Relaxed structures: HfTiN2S

Biaxial strain was applied to HfTiN2S in the (001) plane. Positive strain is tensile. The atoms and the rest of the lattice relaxed, so that the only stress is the imposed one.

HfTiN2S (I4mm), relaxed in LDA (our DFT code):
{"group": "I4mm", "cell": {"a": 3.843, "c": 11.946}, "sites": [["Hf", "2a", 0, 0, 0.0188], ["N", "4b", 0, 0.5, 0.0847], ["S", "2a", 0, 0, 0.82], ["Ti", "2a", 0, 0, 0.6349]]}

HfTiN2S (I4mm), relaxed in MS0 (VASP):
{"group": "I4mm", "cell": {"a": 3.88, "c": 12.135}, "sites": [["Hf", "2a", 0, 0, 0.0036], ["N", "4b", 0, 0.5, 0.0688], ["S", "2a", 0, 0, 0.8065], ["Ti", "2a", 0, 0, 0.6215]]}

HfTiN2S (I4mm), relaxed in LC-ωPBE+SOC (our DFT code):
{"group": "I4mm", "cell": {"a": 3.851, "c": 12.097}, "sites": [["Hf", "2a", 0, 0, 0.003], ["N", "4b", 0, 0.5, 0.0696], ["S", "2a", 0, 0, 0.8047], ["Ti", "2a", 0, 0, 0.6222]]}

HfTiN2S (I4mm), relaxed in AM05 (SIESTA):
{"group": "I4mm", "cell": {"a": 3.877, "c": 12.059}, "sites": [["Hf", "2a", 0, 0, 0.0036], ["N", "4b", 0, 0.5, 0.0696], ["S", "2a", 0, 0, 0.8057], ["Ti", "2a", 0, 0, 0.6208]]}

HfTiN2S (I4mm), -1% biaxial strain in the (001) plane, relaxed in HSE06 (our DFT code):
{"group": "I4mm", "cell": {"a": 3.831, "c": 12.246}, "sites": [["Hf", "2a", 0, 0, 0.0016], ["N", "4b", 0, 0.5, 0.0697], ["S", "2a", 0, 0, 0.8051], ["Ti", "2a", 0, 0, 0.623]]}

HfTiN2S (I4mm), -1% biaxial strain in the (001) plane, relaxed in PBEsol (VASP):
{"group": "I4mm", "cell": {"a": 3.833, "c": 12.134}, "sites": [["Hf", "2a", 0, 0, 0.0026], ["N", "4b", 0, 0.5, 0.0696], ["S", "2a", 0, 0, 0.8056], ["Ti", "2a", 0, 0, 0.6219]]}

HfTiN2S (I4mm), -1% biaxial strain in the (001) plane, relaxed in r2SCAN (our DFT code):
{"group": "I4mm", "cell": {"a": 3.845, "c": 12.232}, "sites": [["Hf", "2a", 0, 0, 0.0021], ["N", "4b", 0, 0.5, 0.0694], ["S", "2a", 0, 0, 0.8057], ["Ti", "2a", 0, 0, 0.6227]]}

HfTiN2S (I4mm), -1% biaxial strain in the (001) plane, relaxed in LDA (our DFT code):
{"group": "I4mm", "cell": {"a": 3.804, "c": 12.052}, "sites": [["Hf", "2a", 0, 0, 0.0024], ["N", "4b", 0, 0.5, 0.0699], ["S", "2a", 0, 0, 0.8053], ["Ti", "2a", 0, 0, 0.6216]]}

HfTiN2S (I4mm), -1% biaxial strain in the (001) plane, relaxed in MS0 (VASP):
{"group": "I4mm", "cell": {"a": 3.841, "c": 12.23}, "sites": [["Hf", "2a", 0, 0, 0.0021], ["N", "4b", 0, 0.5, 0.0688], ["S", "2a", 0, 0, 0.8065], ["Ti", "2a", 0, 0, 0.6229]]}

HfTiN2S (I4mm), -1% biaxial strain in the (001) plane, relaxed in LC-ωPBE+SOC (our DFT code):
{"group": "I4mm", "cell": {"a": 3.813, "c": 12.191}, "sites": [["Hf", "2a", 0, 0, 0.0162], ["N", "4b", 0, 0.5, 0.0845], ["S", "2a", 0, 0, 0.8196], ["Ti", "2a", 0, 0, 0.6382]]}

HfTiN2S (I4mm), -1% biaxial strain in the (001) plane, relaxed in AM05 (SIESTA):
{"group": "I4mm", "cell": {"a": 3.84, "c": 12.161}, "sites": [["Hf", "2a", 0, 0, 0.0168], ["N", "4b", 0, 0.5, 0.0844], ["S", "2a", 0, 0, 0.8205], ["Ti", "2a", 0, 0, 0.637]]}

HfTiN2S (I4mm), -0.5% biaxial strain in the (001) plane, relaxed in HSE06 (our DFT code):
{"group": "I4mm", "cell": {"a": 3.85, "c": 12.198}, "sites": [["Hf", "2a", 0, 0, 0.0172], ["N", "4b", 0, 0.5, 0.0845], ["S", "2a", 0, 0, 0.8198], ["Ti", "2a", 0, 0, 0.6371]]}

HfTiN2S (I4mm), -0.5% biaxial strain in the (001) plane, relaxed in PBEsol (VASP):
{"group": "I4mm", "cell": {"a": 3.852, "c": 12.082}, "sites": [["Hf", "2a", 0, 0, 0.0034], ["N", "4b", 0, 0.5, 0.0696], ["S", "2a", 0, 0, 0.8055], ["Ti", "2a", 0, 0, 0.6211]]}

HfTiN2S (I4mm), -0.5% biaxial strain in the (001) plane, relaxed in r2SCAN (our DFT code):
{"group": "I4mm", "cell": {"a": 3.865, "c": 12.182}, "sites": [["Hf", "2a", 0, 0, 0.0029], ["N", "4b", 0, 0.5, 0.0693], ["S", "2a", 0, 0, 0.8057], ["Ti", "2a", 0, 0, 0.622]]}

HfTiN2S (I4mm), -0.5% biaxial strain in the (001) plane, relaxed in LDA (our DFT code):
{"group": "I4mm", "cell": {"a": 3.824, "c": 12.0}, "sites": [["Hf", "2a", 0, 0, 0.0032], ["N", "4b", 0, 0.5, 0.0699], ["S", "2a", 0, 0, 0.8053], ["Ti", "2a", 0, 0, 0.6209]]}

HfTiN2S (I4mm), -0.5% biaxial strain in the (001) plane, relaxed in MS0 (VASP):
{"group": "I4mm", "cell": {"a": 3.861, "c": 12.181}, "sites": [["Hf", "2a", 0, 0, 0.0028], ["N", "4b", 0, 0.5, 0.0688], ["S", "2a", 0, 0, 0.8065], ["Ti", "2a", 0, 0, 0.6222]]}

HfTiN2S (I4mm), -0.5% biaxial strain in the (001) plane, relaxed in LC-ωPBE+SOC (our DFT code):
{"group": "I4mm", "cell": {"a": 3.832, "c": 12.144}, "sites": [["Hf", "2a", 0, 0, 0.0022], ["N", "4b", 0, 0.5, 0.0697], ["S", "2a", 0, 0, 0.8048], ["Ti", "2a", 0, 0, 0.6228]]}

HfTiN2S (I4mm), -0.5% biaxial strain in the (001) plane, relaxed in AM05 (SIESTA):
{"group": "I4mm", "cell": {"a": 3.859, "c": 12.109}, "sites": [["Hf", "2a", 0, 0, 0.0029], ["N", "4b", 0, 0.5, 0.0696], ["S", "2a", 0, 0, 0.8057], ["Ti", "2a", 0, 0, 0.6215]]}

HfTiN2S (I4mm), +0.5% biaxial strain in the (001) plane, relaxed in HSE06 (our DFT code):
{"group": "I4mm", "cell": {"a": 3.889, "c": 12.102}, "sites": [["Hf", "2a", 0, 0, 0.004], ["N", "4b", 0, 0.5, 0.0696], ["S", "2a", 0, 0, 0.8049], ["Ti", "2a", 0, 0, 0.621]]}

HfTiN2S (I4mm), +0.5% biaxial strain in the (001) plane, relaxed in PBEsol (VASP):
{"group": "I4mm", "cell": {"a": 3.891, "c": 11.977}, "sites": [["Hf", "2a", 0, 0, 0.0051], ["N", "4b", 0, 0.5, 0.0695], ["S", "2a", 0, 0, 0.8054], ["Ti", "2a", 0, 0, 0.6197]]}

HfTiN2S (I4mm), +0.5% biaxial strain in the (001) plane, relaxed in r2SCAN (our DFT code):
{"group": "I4mm", "cell": {"a": 3.904, "c": 12.083}, "sites": [["Hf", "2a", 0, 0, 0.0192], ["N", "4b", 0, 0.5, 0.084], ["S", "2a", 0, 0, 0.8203], ["Ti", "2a", 0, 0, 0.6354]]}

HfTiN2S (I4mm), +0.5% biaxial strain in the (001) plane, relaxed in LDA (our DFT code):
{"group": "I4mm", "cell": {"a": 3.862, "c": 11.894}, "sites": [["Hf", "2a", 0, 0, 0.0197], ["N", "4b", 0, 0.5, 0.0846], ["S", "2a", 0, 0, 0.8199], ["Ti", "2a", 0, 0, 0.6341]]}

HfTiN2S (I4mm), +0.5% biaxial strain in the (001) plane, relaxed in MS0 (VASP):
{"group": "I4mm", "cell": {"a": 3.9, "c": 12.089}, "sites": [["Hf", "2a", 0, 0, 0.0044], ["N", "4b", 0, 0.5, 0.0687], ["S", "2a", 0, 0, 0.8065], ["Ti", "2a", 0, 0, 0.6209]]}

HfTiN2S (I4mm), +0.5% biaxial strain in the (001) plane, relaxed in LC-ωPBE+SOC (our DFT code):
{"group": "I4mm", "cell": {"a": 3.871, "c": 12.05}, "sites": [["Hf", "2a", 0, 0, 0.0038], ["N", "4b", 0, 0.5, 0.0696], ["S", "2a", 0, 0, 0.8046], ["Ti", "2a", 0, 0, 0.6216]]}

HfTiN2S (I4mm), +0.5% biaxial strain in the (001) plane, relaxed in AM05 (SIESTA):
{"group": "I4mm", "cell": {"a": 3.898, "c": 12.003}, "sites": [["Hf", "2a", 0, 0, 0.0045], ["N", "4b", 0, 0.5, 0.0695], ["S", "2a", 0, 0, 0.8056], ["Ti", "2a", 0, 0, 0.62]]}

HfTiN2S (I4mm), +1% biaxial strain in the (001) plane, relaxed in HSE06 (our DFT code):
{"group": "I4mm", "cell": {"a": 3.908, "c": 12.053}, "sites": [["Hf", "2a", 0, 0, 0.0048], ["N", "4b", 0, 0.5, 0.0696], ["S", "2a", 0, 0, 0.8049], ["Ti", "2a", 0, 0, 0.6204]]}

HfTiN2S (I4mm), +1% biaxial strain in the (001) plane, relaxed in PBEsol (VASP):
{"group": "I4mm", "cell": {"a": 3.91, "c": 11.924}, "sites": [["Hf", "2a", 0, 0, 0.0059], ["N", "4b", 0, 0.5, 0.0695], ["S", "2a", 0, 0, 0.8054], ["Ti", "2a", 0, 0, 0.6189]]}

HfTiN2S (I4mm), +1% biaxial strain in the (001) plane, relaxed in r2SCAN (our DFT code):
{"group": "I4mm", "cell": {"a": 3.923, "c": 12.033}, "sites": [["Hf", "2a", 0, 0, 0.0053], ["N", "4b", 0, 0.5, 0.0692], ["S", "2a", 0, 0, 0.8055], ["Ti", "2a", 0, 0, 0.6199]]}

HfTiN2S (I4mm), +1% biaxial strain in the (001) plane, relaxed in LDA (our DFT code):
{"group": "I4mm", "cell": {"a": 3.881, "c": 11.841}, "sites": [["Hf", "2a", 0, 0, 0.0205], ["N", "4b", 0, 0.5, 0.0846], ["S", "2a", 0, 0, 0.8199], ["Ti", "2a", 0, 0, 0.6334]]}

HfTiN2S (I4mm), +1% biaxial strain in the (001) plane, relaxed in MS0 (VASP):
{"group": "I4mm", "cell": {"a": 3.919, "c": 12.035}, "sites": [["Hf", "2a", 0, 0, 0.0052], ["N", "4b", 0, 0.5, 0.0687], ["S", "2a", 0, 0, 0.8065], ["Ti", "2a", 0, 0, 0.6201]]}

HfTiN2S (I4mm), +1% biaxial strain in the (001) plane, relaxed in LC-ωPBE+SOC (our DFT code):
{"group": "I4mm", "cell": {"a": 3.89, "c": 12.002}, "sites": [["Hf", "2a", 0, 0, 0.0194], ["N", "4b", 0, 0.5, 0.0843], ["S", "2a", 0, 0, 0.8193], ["Ti", "2a", 0, 0, 0.6357]]}

HfTiN2S (I4mm), +1% biaxial strain in the (001) plane, relaxed in AM05 (SIESTA):
{"group": "I4mm", "cell": {"a": 3.917, "c": 11.951}, "sites": [["Hf", "2a", 0, 0, 0.0054], ["N", "4b", 0, 0.5, 0.0695], ["S", "2a", 0, 0, 0.8056], ["Ti", "2a", 0, 0, 0.6193]]}

HfTiN2S (I4mm), +1% biaxial strain in the (001) plane, other dimensions held, relaxed in HSE06 (our DFT code):
{"group": "I4mm", "cell": {"a": 3.908, "c": 12.142}, "sites": [["Hf", "2a", 0, 0, 0.0044], ["N", "4b", 0, 0.5, 0.0695], ["S", "2a", 0, 0, 0.8049], ["Ti", "2a", 0, 0, 0.621]]}

HfTiN2S (I4mm), +1% biaxial strain in the (001) plane, other dimensions held, relaxed in PBEsol (VASP):
{"group": "I4mm", "cell": {"a": 3.91, "c": 12.026}, "sites": [["Hf", "2a", 0, 0, 0.0054], ["N", "4b", 0, 0.5, 0.0693], ["S", "2a", 0, 0, 0.8055], ["Ti", "2a", 0, 0, 0.6196]]}

HfTiN2S (I4mm), +1% biaxial strain in the (001) plane, other dimensions held, relaxed in r2SCAN (our DFT code):
{"group": "I4mm", "cell": {"a": 3.923, "c": 12.134}, "sites": [["Hf", "2a", 0, 0, 0.0048], ["N", "4b", 0, 0.5, 0.0691], ["S", "2a", 0, 0, 0.8056], ["Ti", "2a", 0, 0, 0.6206]]}

HfTiN2S (I4mm), +1% biaxial strain in the (001) plane, other dimensions held, relaxed in LDA (our DFT code):
{"group": "I4mm", "cell": {"a": 3.881, "c": 11.941}, "sites": [["Hf", "2a", 0, 0, 0.02], ["N", "4b", 0, 0.5, 0.0845], ["S", "2a", 0, 0, 0.82], ["Ti", "2a", 0, 0, 0.6341]]}

HfTiN2S (I4mm), +1% biaxial strain in the (001) plane, other dimensions held, relaxed in MS0 (VASP):
{"group": "I4mm", "cell": {"a": 3.919, "c": 12.135}, "sites": [["Hf", "2a", 0, 0, 0.0047], ["N", "4b", 0, 0.5, 0.0685], ["S", "2a", 0, 0, 0.8065], ["Ti", "2a", 0, 0, 0.6209]]}

HfTiN2S (I4mm), +1% biaxial strain in the (001) plane, other dimensions held, relaxed in LC-ωPBE+SOC (our DFT code):
{"group": "I4mm", "cell": {"a": 3.89, "c": 12.096}, "sites": [["Hf", "2a", 0, 0, 0.019], ["N", "4b", 0, 0.5, 0.0842], ["S", "2a", 0, 0, 0.8193], ["Ti", "2a", 0, 0, 0.6363]]}

HfTiN2S (I4mm), +1% biaxial strain in the (001) plane, other dimensions held, relaxed in AM05 (SIESTA):
{"group": "I4mm", "cell": {"a": 3.917, "c": 12.054}, "sites": [["Hf", "2a", 0, 0, 0.0049], ["N", "4b", 0, 0.5, 0.0693], ["S", "2a", 0, 0, 0.8056], ["Ti", "2a", 0, 0, 0.6201]]}
